SrZrGe2O7 (C2)

The starting structure is a calculated one from the Open Quantum Materials Database.

How was it computed?
r2SCAN: meta-GGA DFT (our DFT code), gave the structure
HSE06: hybrid DFT (our DFT code), at the r2SCAN geometry
PBEsol: plane-wave DFT (our DFT code), relaxed for itself

Computing times, on virtual CPUs of a shared Intel Xeon server
Method | k-points | One run
r2SCAN (our DFT code) | 4×4×5 | 1.9 min on 1 CPU
PBEsol (our DFT code) | 4×4×5 | 78 s on 1 CPU
MS2 (VASP) | 4×4×5 | not given
HSE06 (our DFT code) | 3×3×3 | 87 s on 1 CPU
r2SCAN50 (our DFT code) | 3×3×3 | 3.2 min on 1 CPU
HSE06+BSE (VASP) | 4×4×5 | not given
One run is the wall time to compute the 11-atom cell from scratch, at fixed geometry with those k-points, plus any analysis of its bands, orbitals and charges, which differs between methods. The time of a method with +BSE in its name includes its semilocal bands and screening, but not the run whose gap it borrows.

Where are the atoms?
Monoclinic, C2 (No. 5), with a = 7.211 Å, b = 8.888 Å, c = 4.859 Å, β = 100.1°
O 2b (0, 0.197, 1/2), 4c (0.123, 0.780, 0.264), 4c (0.178, 0.441, 0.235), 4c (0.282, 0.131, 0.215)
Ge 4c (0.217, 0.274, 0.428)
Sr 2a (0, 0.001, 0)
Zr 2a (0, 0.596, 0)

Sr has 4 O at 2.41 to 2.43 Å; Zr has 6 O at 2.06 to 2.17 Å; Ge has 4 O at 1.73 to 1.79 Å.

What is known of its stability?
At 0 K, r2SCAN finds no imaginary vibration at the zone centre.

What does the calculation predict?
Property | Method and value
Band gap (eV) | r2SCAN gives 4.67, HSE06 gives 5.81, PBEsol gives 3.89
Formation energy (eV/atom) | r2SCAN gives −2.664, PBEsol gives −2.506
Volume per atom (Å³) | r2SCAN gives 13.94, PBEsol gives 13.87
Mean static permittivity | r2SCAN gives 12.7, PBEsol gives 14.0
Bulk modulus (GPa) | PBEsol gives 114
Harmonic-mean electron mass (m_e) | r2SCAN gives 0.487, PBEsol gives 0.474

In r2SCAN the gap is direct; the valence edge is mainly O p. r2SCAN50 typically makes a semiconductor's gap 2.2 eV too wide. The hybrid r2SCAN50 in our DFT code disagrees on the band gap, giving 9.25 eV. Excitons were added by the Bethe-Salpeter equation (HSE06+BSE, in VASP), on PBEsol bands moved rigidly to the gap of HSE06. The equation's k-mesh and limited bands can put its refractive index 5% off, or 10% near the absorption edge. HSE06's gap is often 1 to 3 eV too narrow in a wide-gap crystal, and about 1 eV in a thin film, which puts the excitons too low by as much, and an index up to 15% too high. In HSE06+BSE, the mean refractive index at 589 nm is 1.97.